Crystal record: Zr4NiPd3Sn4 (Fmm2)

Zr4NiPd3Sn4 was modelled from ZrNiBi (Pmma) by replacing 75% of the Ni by Pd in an ordered pattern, then replacing Bi by Sn.

How was it computed?
Structure relaxed by r2SCAN+rVV10 in the program VASP. Relaxed separately: rev-vdW-DF2 (VASP).

Computing times, on virtual CPUs of a shared AMD EPYC server
Method | k-points | One run
r2SCAN+rVV10 (VASP) | 6×6×6 | not given
rev-vdW-DF2 (VASP) | 6×6×6 | not given
PBEsol+DMFT (w2dynamics) | 8×8×8 | 19 min on 16 CPUs
One run is the wall time to compute the 12-atom cell from scratch, at fixed geometry with those k-points, plus any analysis of its bands, orbitals and charges, which differs between methods. DMFT's k-points and times are for primitive cells, which can have fewer atoms, and one run covers its bands and all the iterations of its loop.

A machine-learned potential finds that this structure, once disturbed, distorts and gains at least 45 meV per atom. The properties listed below are for a state with no moment on Ni. The density of states is a broadened average over interpolated bands, and can be 20% or more from the value at the Fermi level itself.

Where are the atoms?
The crystal is orthorhombic (Fmm2). Its primitive cell in POSCAR format:
Zr4NiPd3Sn4
1.0
-4.18 3.2044 0
4.18 3.2044 0
0 -3.2044 -9.4166
Pd Ni Zr Sn
3 1 4 4
Direct
0.417 0.167 0.084
0.0774 0.3427 0.92
0.5927 0.8274 0.92
0.9173 0.6673 0.0846
0.5365 0.2865 0.8241
0.0376 0.7876 0.8241
0.4632 0.7132 0.1764
0.9632 0.2132 0.1764
0.5643 0.3143 0.3787
0.0564 0.8064 0.3628
0.9401 0.1842 0.6244
0.4342 0.6901 0.6244

What does the calculation predict?
Formation energy (eV/atom): r2SCAN+rVV10 gives −0.376, rev-vdW-DF2 gives −0.388
Volume per atom (Å³): r2SCAN+rVV10 gives 21.02, rev-vdW-DF2 gives 21.23
Density of states within 0.4 eV of E_F (states/eV per atom): r2SCAN+rVV10 gives 0.79, rev-vdW-DF2 gives 0.87

It has no band gap in r2SCAN+rVV10. Dynamical mean-field theory (PBEsol+DMFT in w2dynamics; U = 8.5 eV and J = 0.93 eV on Ni d; U = 5.1 eV and J = 0.7 eV on Pd d) describes the paramagnet at 600 K. Such results depend on U and J. The paramagnet is a Fermi liquid. It has a mass enhancement of 1.0 and no large unscreened d moment.